Crystal record: Mn7Fe (Fm-3m)

The starting structure is a calculated one from the Alexandria database (agm002377045).

We optimised the atoms and lattice with plane-wave PBEsol in VASP, keeping the symmetry. We then ran MS-PBEl (VASP) on the result. For comparison we relaxed it with the machine-learned potential MACE-MPA-0 and r2SCAN (GPAW).

Computing times, on virtual CPUs of a shared Intel Xeon server
Method | k-points | One run
PBEsol (VASP) | 10×10×10 | not given
r2SCAN (GPAW) | 10×10×10 | 2.3 min on 8 CPUs
MS-PBEl (VASP) | 10×10×10 | not given
RPA@PBEsol (VASP) | n/a | not given
MACE-MPA-0 | n/a | under 1 s on 1 CPU
PBEsol+DMFT (w2dynamics) | 16×16×16 | not given
One run is the wall time to compute the 8-atom cell from scratch, at fixed geometry with those k-points, plus any analysis of its bands, orbitals and charges, which differs between methods. The RPA's time for a cell covers about twenty starts of its program, on the primitive cell and several k-meshes, which count as one run. DMFT's k-points and times are for primitive cells, which can have fewer atoms, and one run covers its bands and all the iterations of its loop.

The properties listed below are for a state with no moment on Fe or Mn. The formation energy's elemental references include antiferromagnetic fcc Mn. MS-PBEl is a meta-GGA “made simple”, meant for molecules on metals. The density of states is a broadened average over interpolated bands, and can be 20% or more from the value at the Fermi level itself.

Property | Method and value
Formation energy (eV/atom) | PBEsol gives 0.003, MACE-MPA-0 gives 0.001, r2SCAN gives 0.525
Volume per atom (Å³) | PBEsol gives 10.28, MACE-MPA-0 gives 11.08, r2SCAN gives 10.45
Bulk modulus (GPa) | PBEsol gives 313, MACE-MPA-0 gives 130, r2SCAN gives 293
Density of states at E_F (states/eV per atom) | PBEsol gives 1.45, r2SCAN gives 1.32, MS-PBEl gives 1.29
Shear modulus (GPa) | PBEsol gives 153, MACE-MPA-0 gives 62, r2SCAN gives 154
Debye temperature from elasticity (K) | PBEsol gives 634, MACE-MPA-0 gives 407, r2SCAN gives 635

It has no band gap in PBEsol, and the states at the Fermi level are mainly Mn d. Dynamical mean-field theory (PBEsol+DMFT in w2dynamics; U = 6.6 eV and J = 0.82 eV on Fe d; U = 6 eV and J = 0.76 eV on Mn d) describes the paramagnet at 600 K. Such results depend on U and J. The paramagnet is a Fermi liquid. It has a mass enhancement of 1.7 and no large unscreened d moment.

At 0 K, MACE-MPA-0 finds it unstable, with imaginary vibration at the zone centre (down to 53i cm⁻¹). The RPA's numerical error is about 5 meV per atom in a crystal with a clear gap and 15 in one without (40 in a magnetic metal), or at times three times that, so it doesn't resolve smaller differences. Its formation energies count from magnetic elements whose own energies can be 0.1 to 0.2 eV per atom off. In RPA@PBEsol (VASP), at the PBEsol geometry and so with some strain energy, this crystal's formation energy from the elements is 0.079 eV/atom.

The crystal is cubic (Fm-3m). Its primitive cell in POSCAR format:
Mn7Fe
1.0
0 3.4517 3.4517
3.4517 0 3.4517
3.4517 3.4517 0
Mn Fe
7 1
Direct
0 0 0
0.5 0 0
0.5 0 0.5
0 0.5 0.5
0 0.5 0
0.5 0.5 0
0 0 0.5
0.5 0.5 0.5